Computed properties of ZrZnGa (C2/m)

ZrZnGa was modelled from ZrAuGa (C2/m) by replacing Au by Zn.

Structure relaxed by r2SCAN in a DFT program. Relaxed separately: the hybrid HSE06.

Computing times, on virtual CPUs of a shared Intel Xeon server
Method | k-points | One run
r2SCAN | 10×10×7 | 2 min on 1 CPU
r2SCAN+D3(BJ)-ATM | 10×10×7 | 90 s on 1 CPU
HSE06 | 8×8×6 | 2 min on 4 CPUs
One run is the wall time to compute the 6-atom cell from scratch, at fixed geometry with those k-points, plus any analysis of its bands, orbitals and charges, which differs between methods.

The plasma energy is the unscreened one, from the bands' slopes on the Fermi surface, which was sampled on a fine grid of its own, and not on the k-mesh. It is not the plasmon's energy, which is shifted by transitions between bands. Among metals that have been measured, Drude fits to optical data mostly come within 10% of such values for simple and noble metals. They are up to about 40% lower for transition metals and their compounds, and lower still for strongly correlated ones. The mean over directions is a root mean square. The resistivity is only the part that phonons cause in a perfect, ordered crystal, by the Boltzmann equation with harmonic phonons and no thermal expansion. In tests, half of 74 compounds measured 1.1 to 2 times r2SCAN's value, or 1.2 to 2.1 times PBEsol's, in part from their defects. A quarter measured more, carbides often several times as much, and a few about a third less than was computed. The mean over directions is the inverse of the mean conductivity, and is near a polycrystal's value. HSE06 tends to make a metal's bands too wide and its moments too large, so a GGA is often nearer to measurement.

data_ZrZnGa
_symmetry_space_group_name_H-M 'C2/m'
_symmetry_Int_Tables_number 12
_cell_length_a 9.874
_cell_length_b 4.171
_cell_length_c 6.575
_cell_angle_alpha 90
_cell_angle_beta 130.94
_cell_angle_gamma 90
loop_
_atom_site_label
_atom_site_fract_x
_atom_site_fract_y
_atom_site_fract_z
Ga1 0.3335 0 0.3048
Zr1 0.0366 0 0.2893
Zn1 0.661 0 0.1182

Property | r2SCAN | HSE06
Formation energy (eV/atom) | −0.556 | −0.541
Volume per atom (Å³) | 17.05 | 17.23
Resistivity from phonons at 300 K (mean over directions), in μΩ cm | 26.7 | n/a
Drude plasma energy (mean over directions), in eV | 3.48 | n/a

It has no band gap in r2SCAN, and the states at the Fermi level are mainly Zr d. It has none in HSE06 either.

At 0 K, r2SCAN finds no imaginary vibration in a supercell of 192 atoms.